Crystal record: LiBa2AgBi2 (P-6m2)

This crystal was modelled from LiBa2AgAs2 (P-6m2) by replacing As by Bi.

Structure relaxed by r2SCAN in the program VASP. Also run on that structure: the hybrid HSE06 (VASP). Relaxed separately: PBEsol (VASP) and the machine-learned potential PET-OMAD-S+D3(BJ).

Computing times, on virtual CPUs of a shared AMD EPYC server
Method | k-points | One run
r2SCAN (VASP) | 6×6×3 | not given
PBEsol (VASP) | 6×6×3 | not given
r2SCAN+D3(BJ) (GPAW) | 6×6×3 | 4.5 min on 2 CPUs
HSE06 (VASP) | 4×4×2 | not given
revM06 (VASP) | 4×4×2 | not given
PET-OMAD-S+D3(BJ) | n/a | under 1 s on 1 CPU
One run is the wall time to compute the 6-atom cell from scratch, at fixed geometry with those k-points, plus any analysis of its bands, orbitals and charges, which differs between methods.

Spin-orbit coupling is left out of the properties listed below, though the crystal holds Bi.

Property | Method and value
Band gap (eV) | r2SCAN gives 0.14, HSE06 gives 0.36, PBEsol gives 0.00
Formation energy (eV/atom) | r2SCAN gives −0.918, PBEsol gives −0.775, PET-OMAD-S+D3(BJ) gives −0.767
Volume per atom (Å³) | r2SCAN gives 33.43, PBEsol gives 31.97, PET-OMAD-S+D3(BJ) gives 30.03
Bulk modulus (GPa) | PBEsol gives 35, PET-OMAD-S+D3(BJ) gives 38
Shear modulus (GPa) | PBEsol gives 24, PET-OMAD-S+D3(BJ) gives 25
Debye temperature from elasticity (K) | PBEsol gives 192, PET-OMAD-S+D3(BJ) gives 196

The r2SCAN gap is so narrow that the bands may be crossed or inverted. revM06 typically makes a semiconductor's gap 1.3 eV too wide. The hybrid revM06 in the program VASP disagrees on the band gap, giving 1.67 eV.

At 0 K, PBEsol finds no imaginary vibration at the zone centre, though PET-OMAD-S+D3(BJ) finds a vibration that is very soft or unstable.

The crystal is hexagonal (P-6m2). Its primitive cell in POSCAR format:
LiBa2AgBi2
1.0
4.991 0 0
-2.4955 4.3223 0
0 0 9.2976
Li Bi Ag Ba
1 2 1 2
Direct
0 0 0
0 0 0.5
0.6667 0.3333 0
0.6667 0.3333 0.5
0.3333 0.6667 0.2512
0.3333 0.6667 0.7488